Computed properties of KYPt2P2 (Pmm2)

KYPt2P2 was derived from KYPt2Sb2 (Pmm2; itself made from SrPtSb by substitution) by replacing Sb by P.

The geometry is from PBE (VASP, 450 eV cutoff) under symmetry constraints. Values from the machine-learned potential PET-MAD-S 1.6 follow a separate relaxation.

Computing times, on virtual CPUs of a shared server
Method | k-points | One run
PBE (VASP) | 8×10×5 | 2.5 min on 1 CPU
r2SCAN (VASP) | 8×10×5 | 9 min on 1 CPU
PET-MAD-S 1.6 | n/a | under 1 s on 1 CPU
One run is the wall time to compute the 6-atom cell from scratch, at fixed geometry with those k-points, plus any analysis of its bands, orbitals and charges, which differs between methods.

The cell's proportions changed by 35% as it relaxed. The density of states is a broadened average over interpolated bands, and can be 20% or more from the value at the Fermi level itself. The formation energy's elemental references include orthorhombic P.

data_KYPt2P2
_symmetry_space_group_name_H-M 'Pmm2'
_symmetry_Int_Tables_number 25
_cell_length_a 4.084
_cell_length_b 4.305
_cell_length_c 7.125
_cell_angle_alpha 90
_cell_angle_beta 90
_cell_angle_gamma 90
loop_
_atom_site_label
_atom_site_fract_x
_atom_site_fract_y
_atom_site_fract_z
K1 0.5 0 0.5009
Y1 0 0 0.9987
P1 0 0.5 0.324
P2 0.5 0.5 0.8383
Pt1 0.5 0.5 0.1616
Pt2 0 0.5 0.6765

Property | Method and value
Formation energy (eV/atom) | PBE gives −0.851, PET-MAD-S 1.6 gives −0.993
Volume per atom (Å³) | PBE gives 20.88, PET-MAD-S 1.6 gives 20.60
Bulk modulus (GPa) | PET-MAD-S 1.6 gives 90
Density of states at E_F (states/eV per atom) | PBE gives 0.39

It has no band gap in PBE, and the states at the Fermi level are mainly Pt d and P p.

At 0 K, PET-MAD-S 1.6 finds no imaginary vibration in a supercell of 24 atoms.